Relaxed structures: CdZn2Te3

In CdZn2Te3, a fraction x of the Zn atoms was replaced by Mg. Every composition used one cell of 12 atoms with 4 of these sites, and the atoms and the lattice relaxed.

CdZn2Te3 (Cc), relaxed in PBEsol+D3 (SIESTA):
{"group": "Cc", "cell": {"a": 7.58, "b": 13.169, "c": 7.568, "beta": 109.24}, "sites": [["Cd", "4a", 0.5, 0.4136, 0.501], ["Te", "4a", 0.3657, 0.409, 0.1121], ["Te", "4a", 0.3675, 0.2407, 0.6283], ["Te", "4a", 0.389, 0.0824, 0.1301], ["Zn", "4a", 0.4991, 0.2468, 0.9975], ["Zn", "4a", 0.4992, 0.0824, 0.4988]]}

Cd2MgZn3Te6 (P1), relaxed in PBEsol+D3 (SIESTA):
12
Lattice="-3.8268 -6.6331 0.0142 -3.8262 6.6328 0.013 2.5474 0.0007 -7.2258" pbc="T T T"
Te 1.307 -1.206 -6.387
Te -2.652 -3.285 -6.253
Te -2.505 1.179 -6.236
Zn -2.549 -3.303 -3.611
Zn -2.553 1.132 -3.599
Cd -2.56 5.486 -3.591
Te -3.715 -1.09 -2.758
Te -0.04 1.198 -2.793
Te -3.893 3.207 -2.652
Cd -3.829 -5.5 0.005
Mg -3.846 -1.094 -0.004
Zn -3.827 3.279 -0.002

CdMgZnTe3 (Cc), relaxed in PBEsol (our DFT code):
{"group": "Cc", "cell": {"a": 7.746, "b": 13.454, "c": 7.731, "beta": 109.29}, "sites": [["Cd", "4a", 0.5, 0.415, 0.4989], ["Mg", "4a", 0.4993, 0.2467, 0.9984], ["Te", "4a", 0.3594, 0.415, 0.1146], ["Te", "4a", 0.3779, 0.2396, 0.6186], ["Te", "4a", 0.3845, 0.0767, 0.1373], ["Zn", "4a", 0.4994, 0.0794, 0.5001]]}

CdMgZnTe3 (Cc), relaxed in PBEsol+D3 (SIESTA):
{"group": "Cc", "cell": {"a": 7.715, "b": 13.408, "c": 7.702, "beta": 109.15}, "sites": [["Cd", "4a", 0.0004, 0.0835, 0.9986], ["Mg", "4a", 0.4989, 0.2452, 0.9981], ["Te", "4a", 0.3611, 0.4137, 0.115], ["Te", "4a", 0.3768, 0.2419, 0.619], ["Te", "4a", 0.3838, 0.0762, 0.1367], ["Zn", "4a", 0.4995, 0.0811, 0.5004]]}

Cd2Mg3ZnTe6 (P1), relaxed in PBEsol+D3 (SIESTA):
12
Lattice="-3.8933 -6.755 0.0053 -3.8956 6.7563 0.0077 2.5788 -0.0017 -7.3552" pbc="T T T"
Te 1.276 -1.157 -6.475
Te -2.61 -3.339 -6.439
Te -2.606 1.133 -6.318
Mg -2.605 -3.374 -3.679
Zn -2.617 1.12 -3.668
Cd -2.613 5.615 -3.675
Te -3.849 -1.048 -2.78
Te -0.103 1.136 -2.814
Te -3.873 3.271 -2.773
Cd -3.884 -5.623 -0.011
Mg -3.909 -1.077 -0.01
Mg -3.889 3.343 -0.003

CdMg2Te3 (Cc), relaxed in PBEsol+D3 (SIESTA):
{"group": "Cc", "cell": {"a": 7.866, "b": 13.624, "c": 7.87, "beta": 109.54}, "sites": [["Cd", "4a", 0.4998, 0.4163, 0.499], ["Mg", "4a", 0.4979, 0.0831, 0.4986], ["Mg", "4a", 0.4997, 0.2501, 0.9986], ["Te", "4a", 0.3722, 0.4156, 0.1216], ["Te", "4a", 0.3736, 0.2485, 0.625], ["Te", "4a", 0.3774, 0.0836, 0.125]]}
